Relaxed structures: Ga2Al2NP3

A uniaxial stress strained Ga2Al2NP3 along [0001]. Positive strain is tensile. Indices refer to the conventional cell of the ordered crystal (P3m1). The atoms and the rest of the lattice relaxed, so that the only stress is the imposed one.

Ga2Al2NP3 (P3m1), relaxed in HSE06 (VASP):
{"group": "P3m1", "cell": {"a": 3.669, "c": 12.134}, "sites": [["Al", "1b", "1/3", "2/3", 0.9914], ["Al", "1c", "2/3", "1/3", 0.7247], ["Ga", "1b", "1/3", "2/3", 0.5267], ["Ga", "1c", "2/3", "1/3", 0.2586], ["N", "1b", "1/3", "2/3", 0.6881], ["P", "1b", "1/3", "2/3", 0.1866], ["P", "1c", "2/3", "1/3", 0.4528], ["P", "1c", "2/3", "1/3", 0.9192]]}

Ga2Al2NP3 (P3m1), -1.5% uniaxial strain along [0001], relaxed in HSE06 (VASP):
{"group": "P3m1", "cell": {"a": 3.683, "c": 11.951}, "sites": [["Al", "1b", "1/3", "2/3", 0.9905], ["Al", "1c", "2/3", "1/3", 0.7242], ["Ga", "1b", "1/3", "2/3", 0.5263], ["Ga", "1c", "2/3", "1/3", 0.2577], ["N", "1b", "1/3", "2/3", 0.6891], ["P", "1b", "1/3", "2/3", 0.187], ["P", "1c", "2/3", "1/3", 0.4534], ["P", "1c", "2/3", "1/3", 0.9199]]}

Ga2Al2NP3 (P3m1), -1.5% uniaxial strain along [0001], relaxed in PBEsol (VASP):
{"group": "P3m1", "cell": {"a": 3.681, "c": 11.951}, "sites": [["Al", "1b", "1/3", "2/3", 0.9909], ["Al", "1c", "2/3", "1/3", 0.723], ["Ga", "1b", "1/3", "2/3", 0.526], ["Ga", "1c", "2/3", "1/3", 0.2582], ["N", "1b", "1/3", "2/3", 0.6892], ["P", "1b", "1/3", "2/3", 0.1878], ["P", "1c", "2/3", "1/3", 0.4534], ["P", "1c", "2/3", "1/3", 0.9194]]}

Ga2Al2NP3 (P3m1), -1.5% uniaxial strain along [0001], relaxed in r2SCAN (VASP):
{"group": "P3m1", "cell": {"a": 3.686, "c": 11.964}, "sites": [["Al", "1b", "1/3", "2/3", 0.9907], ["Al", "1c", "2/3", "1/3", 0.7243], ["Ga", "1b", "1/3", "2/3", 0.5256], ["Ga", "1c", "2/3", "1/3", 0.2578], ["N", "1b", "1/3", "2/3", 0.6891], ["P", "1b", "1/3", "2/3", 0.1873], ["P", "1c", "2/3", "1/3", 0.4532], ["P", "1c", "2/3", "1/3", 0.9201]]}

Ga2Al2NP3 (P3m1), +1.5% uniaxial strain along [0001], relaxed in HSE06 (VASP):
{"group": "P3m1", "cell": {"a": 3.661, "c": 12.315}, "sites": [["Al", "1b", "1/3", "2/3", 0.992], ["Al", "1c", "2/3", "1/3", 0.7251], ["Ga", "1b", "1/3", "2/3", 0.5274], ["Ga", "1c", "2/3", "1/3", 0.2593], ["N", "1b", "1/3", "2/3", 0.6871], ["P", "1b", "1/3", "2/3", 0.1861], ["P", "1c", "2/3", "1/3", 0.4525], ["P", "1c", "2/3", "1/3", 0.9185]]}

Ga2Al2NP3 (P3m1), +1.5% uniaxial strain along [0001], relaxed in PBEsol (VASP):
{"group": "P3m1", "cell": {"a": 3.656, "c": 12.315}, "sites": [["Al", "1b", "1/3", "2/3", 0.9926], ["Al", "1c", "2/3", "1/3", 0.724], ["Ga", "1b", "1/3", "2/3", 0.5268], ["Ga", "1c", "2/3", "1/3", 0.26], ["N", "1b", "1/3", "2/3", 0.6872], ["P", "1b", "1/3", "2/3", 0.187], ["P", "1c", "2/3", "1/3", 0.4523], ["P", "1c", "2/3", "1/3", 0.9181]]}

Ga2Al2NP3 (P3m1), +1.5% uniaxial strain along [0001], relaxed in r2SCAN (VASP):
{"group": "P3m1", "cell": {"a": 3.662, "c": 12.329}, "sites": [["Al", "1b", "1/3", "2/3", 0.9923], ["Al", "1c", "2/3", "1/3", 0.7253], ["Ga", "1b", "1/3", "2/3", 0.5264], ["Ga", "1c", "2/3", "1/3", 0.2593], ["N", "1b", "1/3", "2/3", 0.6873], ["P", "1b", "1/3", "2/3", 0.1865], ["P", "1c", "2/3", "1/3", 0.4521], ["P", "1c", "2/3", "1/3", 0.9189]]}

Ga2Al2NP3 (P3m1), +3% uniaxial strain along [0001], relaxed in HSE06 (VASP):
{"group": "P3m1", "cell": {"a": 3.651, "c": 12.497}, "sites": [["Al", "1b", "1/3", "2/3", 0.9925], ["Al", "1c", "2/3", "1/3", 0.7255], ["Ga", "1b", "1/3", "2/3", 0.5278], ["Ga", "1c", "2/3", "1/3", 0.2599], ["N", "1b", "1/3", "2/3", 0.6864], ["P", "1b", "1/3", "2/3", 0.1857], ["P", "1c", "2/3", "1/3", 0.4522], ["P", "1c", "2/3", "1/3", 0.918]]}

Ga2Al2NP3 (P3m1), +3% uniaxial strain along [0001], relaxed in PBEsol (VASP):
{"group": "P3m1", "cell": {"a": 3.645, "c": 12.497}, "sites": [["Al", "1b", "1/3", "2/3", 0.9931], ["Al", "1c", "2/3", "1/3", 0.7244], ["Ga", "1b", "1/3", "2/3", 0.5273], ["Ga", "1c", "2/3", "1/3", 0.2608], ["N", "1b", "1/3", "2/3", 0.6864], ["P", "1b", "1/3", "2/3", 0.1866], ["P", "1c", "2/3", "1/3", 0.4519], ["P", "1c", "2/3", "1/3", 0.9176]]}

Ga2Al2NP3 (P3m1), +3% uniaxial strain along [0001], relaxed in r2SCAN (VASP):
{"group": "P3m1", "cell": {"a": 3.652, "c": 12.511}, "sites": [["Al", "1b", "1/3", "2/3", 0.9929], ["Al", "1c", "2/3", "1/3", 0.7256], ["Ga", "1b", "1/3", "2/3", 0.5266], ["Ga", "1c", "2/3", "1/3", 0.26], ["N", "1b", "1/3", "2/3", 0.6864], ["P", "1b", "1/3", "2/3", 0.1863], ["P", "1c", "2/3", "1/3", 0.4518], ["P", "1c", "2/3", "1/3", 0.9184]]}

Ga2Al2NP3 (P3m1), +3% uniaxial strain along [0001], other dimensions held, relaxed in HSE06 (VASP):
{"group": "P3m1", "cell": {"a": 3.669, "c": 12.497}, "sites": [["Al", "1b", "1/3", "2/3", 0.9924], ["Al", "1c", "2/3", "1/3", 0.7255], ["Ga", "1b", "1/3", "2/3", 0.5272], ["Ga", "1c", "2/3", "1/3", 0.2597], ["N", "1b", "1/3", "2/3", 0.6864], ["P", "1b", "1/3", "2/3", 0.1861], ["P", "1c", "2/3", "1/3", 0.4523], ["P", "1c", "2/3", "1/3", 0.9185]]}

Ga2Al2NP3 (P3m1), +3% uniaxial strain along [0001], other dimensions held, relaxed in PBEsol (VASP):
{"group": "P3m1", "cell": {"a": 3.668, "c": 12.497}, "sites": [["Al", "1b", "1/3", "2/3", 0.9928], ["Al", "1c", "2/3", "1/3", 0.7243], ["Ga", "1b", "1/3", "2/3", 0.527], ["Ga", "1c", "2/3", "1/3", 0.2604], ["N", "1b", "1/3", "2/3", 0.6863], ["P", "1b", "1/3", "2/3", 0.1869], ["P", "1c", "2/3", "1/3", 0.4522], ["P", "1c", "2/3", "1/3", 0.918]]}

Ga2Al2NP3 (P3m1), +3% uniaxial strain along [0001], other dimensions held, relaxed in r2SCAN (VASP):
{"group": "P3m1", "cell": {"a": 3.673, "c": 12.511}, "sites": [["Al", "1b", "1/3", "2/3", 0.9926], ["Al", "1c", "2/3", "1/3", 0.7256], ["Ga", "1b", "1/3", "2/3", 0.5264], ["Ga", "1c", "2/3", "1/3", 0.2597], ["N", "1b", "1/3", "2/3", 0.6864], ["P", "1b", "1/3", "2/3", 0.1865], ["P", "1c", "2/3", "1/3", 0.4521], ["P", "1c", "2/3", "1/3", 0.9188]]}
